Relaxed structures: Co2NiSi6

Films of Co2NiSi6 with (10-10) faces were cut to different thicknesses. Each has the bulk's composition, and bare surfaces. Indices refer to the conventional cell of the ordered crystal (P-3m1). On the cubic axes of the simpler crystal in which Co and Ni aren't told apart, (10-10) is of the type {211}. The in-plane lattice was held at the bulk's, and all atoms relaxed.

Co2NiSi6 (P-3m1), relaxed in PBEsol (Quantum ESPRESSO):
{"group": "P-3m1", "cell": {"a": 3.773, "c": 9.19}, "sites": [["Co", "2d", "1/3", "2/3", 0.6678], ["Ni", "1a", 0, 0, 0], ["Si", "2c", 0, 0, 0.257], ["Si", "2d", "1/3", "2/3", 0.4172], ["Si", "2d", "1/3", "2/3", 0.9139]]}

The (10-10) surface of Co2NiSi6 (P-3m1), 6.5 Å film, relaxed in PBEsol (Quantum ESPRESSO):
18
Lattice="3.7712 0 0 0 9.1866 0 0 0 18.4471" pbc="T T F"
Co 0 6.142 6.548
Si 0 3.891 6.569
Si 0 8.39 6.638
Si 1.886 2.393 7.499
Ni 1.886 0.083 7.592
Si 1.886 6.855 7.567
Si 0 0.808 8.707
Co 0 3.062 8.702
Si 0 5.371 8.665
Co 1.886 6.125 9.745
Si 1.886 8.378 9.74
Si 1.886 3.815 9.782
Si 0 2.331 10.88
Si 0 6.793 10.949
Ni 0 9.104 10.855
Si 1.886 0.797 11.809
Co 1.886 3.045 11.899
Si 1.886 5.296 11.878

The (10-10) surface of Co2NiSi6 (P-3m1), 9.8 Å film, relaxed in PBEsol (Quantum ESPRESSO):
27
Lattice="3.7712 0 0 0 9.1866 0 0 0 21.7154" pbc="T T F"
Co 0 6.162 6.545
Si 0 3.92 6.553
Si 0 8.413 6.62
Si 1.886 2.408 7.48
Ni 1.886 0.088 7.581
Si 1.886 6.862 7.574
Si 0 0.824 8.677
Co 0 3.088 8.678
Si 0 5.388 8.664
Si 1.886 8.41 9.726
Si 1.886 3.832 9.783
Co 1.886 6.15 9.762
Si 0 2.353 10.837
Ni 0 0 10.858
Si 0 6.834 10.878
Si 1.886 5.355 11.932
Si 1.886 0.777 11.99
Co 1.886 3.036 11.953
Co 0 6.099 13.037
Si 0 8.363 13.039
Si 0 3.799 13.051
Si 1.886 2.324 14.142
Ni 1.886 9.099 14.135
Si 1.886 6.779 14.235
Si 0 0.774 15.096
Co 0 3.024 15.17
Si 0 5.266 15.162

The (10-10) surface of Co2NiSi6 (P-3m1), 13.1 Å film, relaxed in PBEsol (Quantum ESPRESSO):
36
Lattice="3.7712 0 0 0 9.1866 0 0 0 24.9836" pbc="T T F"
Si 0 3.88 6.569
Co 0 6.128 6.561
Si 0 8.377 6.622
Si 1.886 2.389 7.496
Ni 1.886 0.062 7.596
Si 1.886 6.842 7.57
Si 0 0.807 8.666
Co 0 3.061 8.711
Si 0 5.358 8.672
Si 1.886 8.4 9.739
Si 1.886 3.827 9.776
Co 1.886 6.138 9.766
Si 0 2.349 10.866
Si 0 6.839 10.852
Ni 0 9.18 10.855
Si 1.886 0.792 11.949
Si 1.886 5.349 11.94
Co 1.886 3.052 11.961
Si 0 3.838 13.044
Co 0 6.135 13.023
Si 0 8.394 13.035
Ni 1.886 0.007 14.129
Si 1.886 2.348 14.132
Si 1.886 6.838 14.117
Si 0 0.787 15.244
Co 0 3.049 15.217
Si 0 5.36 15.208
Si 1.886 3.828 16.312
Co 1.886 6.125 16.272
Si 1.886 8.38 16.318
Si 0 2.344 17.414
Ni 0 9.124 17.388
Si 0 6.797 17.488
Si 1.886 0.809 18.362
Co 1.886 3.059 18.423
Si 1.886 5.307 18.415
